Relaxed structures: In4PN3

In In4PN3, every In atom was replaced by Al or Ga. Each began in the structure of In4PN3, and the atoms and the lattice relaxed within its symmetry.

In4PN3 (P-43m), relaxed in optB86b-vdW (VASP):
{"group": "P-43m", "cell": {"a": 5.246}, "sites": [["In", "4e", 0.2691, 0.2691, 0.2691], ["N", "3c", 0, 0.5, 0.5], ["P", "1a", 0, 0, 0]]}

In4PN3 (P-43m), relaxed in r2SCAN+SOC (our DFT code):
{"group": "P-43m", "cell": {"a": 5.224}, "sites": [["In", "4e", 0.2694, 0.2694, 0.2694], ["N", "3c", 0, 0.5, 0.5], ["P", "1a", 0, 0, 0]]}

In4PN3 (P-43m), relaxed in PBE (CP2K):
{"group": "P-43m", "cell": {"a": 5.301}, "sites": [["In", "4e", 0.2688, 0.2688, 0.2688], ["N", "3c", 0, 0.5, 0.5], ["P", "1a", 0, 0, 0]]}

Al4PN3 (P-43m), relaxed in LDA (our DFT code):
{"group": "P-43m", "cell": {"a": 4.619}, "sites": [["Al", "4e", 0.273, 0.273, 0.273], ["N", "3c", 0, 0.5, 0.5], ["P", "1a", 0, 0, 0]]}

Al4PN3 (P-43m), relaxed in optB86b-vdW (VASP):
{"group": "P-43m", "cell": {"a": 4.67}, "sites": [["Al", "4e", 0.2727, 0.2727, 0.2727], ["N", "3c", 0, 0.5, 0.5], ["P", "1a", 0, 0, 0]]}

Al4PN3 (P-43m), relaxed in r2SCAN+SOC (our DFT code):
{"group": "P-43m", "cell": {"a": 4.654}, "sites": [["Al", "4e", 0.2724, 0.2724, 0.2724], ["N", "3c", 0, 0.5, 0.5], ["P", "1a", 0, 0, 0]]}

Ga4PN3 (P-43m), relaxed in LDA (our DFT code):
{"group": "P-43m", "cell": {"a": 4.698}, "sites": [["Ga", "4e", 0.2698, 0.2698, 0.2698], ["N", "3c", 0, 0.5, 0.5], ["P", "1a", 0, 0, 0]]}

Ga4PN3 (P-43m), relaxed in r2SCAN+SOC (our DFT code):
{"group": "P-43m", "cell": {"a": 4.746}, "sites": [["Ga", "4e", 0.2693, 0.2693, 0.2693], ["N", "3c", 0, 0.5, 0.5], ["P", "1a", 0, 0, 0]]}
